Computed properties of Lu3Pt3InSn2 (Amm2)

This crystal was derived from LaPtSn (P-62m) by replacing La by Lu, then replacing 33.3% of the Sn by In in an ordered pattern.

Method
Structure relaxed by r2SCAN in the program VASP. Relaxed separately: PBE (VASP) and the machine-learned potential PET-OMAD-S.

Computing times, on virtual CPUs of a shared server
Method | k-points | One run
r2SCAN (VASP) | 5×5×8 | not given
r2SCAN (GPAW) | 5×5×8 | 8.4 min on 8 CPUs
PBE (VASP) | 5×5×8 | not given
LAK (VASP) | 5×5×8 | not given
PET-OMAD-S | n/a | under 1 s on 1 CPU
One run is the wall time to compute the 9-atom cell from scratch, at fixed geometry with those k-points, plus any analysis of its bands, orbitals and charges, which differs between methods.

The density of states is a broadened average over interpolated bands, and can be 20% or more from the value at the Fermi level itself.

Structure
The crystal is orthorhombic (Amm2). Its primitive cell in POSCAR format:
Lu3Pt3InSn2
1.0
-3.7505 -6.5122 0
7.501 0 0
0 0 3.8372
In Sn Lu Pt
1 2 3 3
Direct
0 0.2641 0.5
0.7356 0.737 0.5
0.2644 0.0014 0.5
0.3981 0.4019 0
0.6019 0.0037 0
0 0.5947 0
0.3351 0.6691 0.5
0 0.9941 0
0.6649 0.334 0.5

Stability
At 0 K, PET-OMAD-S finds a vibration that is very soft or unstable.

Properties
Method | Formation energy (eV/atom) | Volume per atom (Å³) | Bulk modulus (GPa) | Density of states within 0.4 eV of E_F (states/eV per atom)
r2SCAN | −1.126 | 20.83 | n/a | 0.39
PBE | −1.003 | 21.25 | n/a | 0.43
PET-OMAD-S | −1.043 | 20.36 | 114 | n/a

It has no band gap in r2SCAN, and the states at the Fermi level are mainly Lu d, Pt d and Pt p. Local-orbital PBE in the program CP2K has no result, as it failed a test of convergence.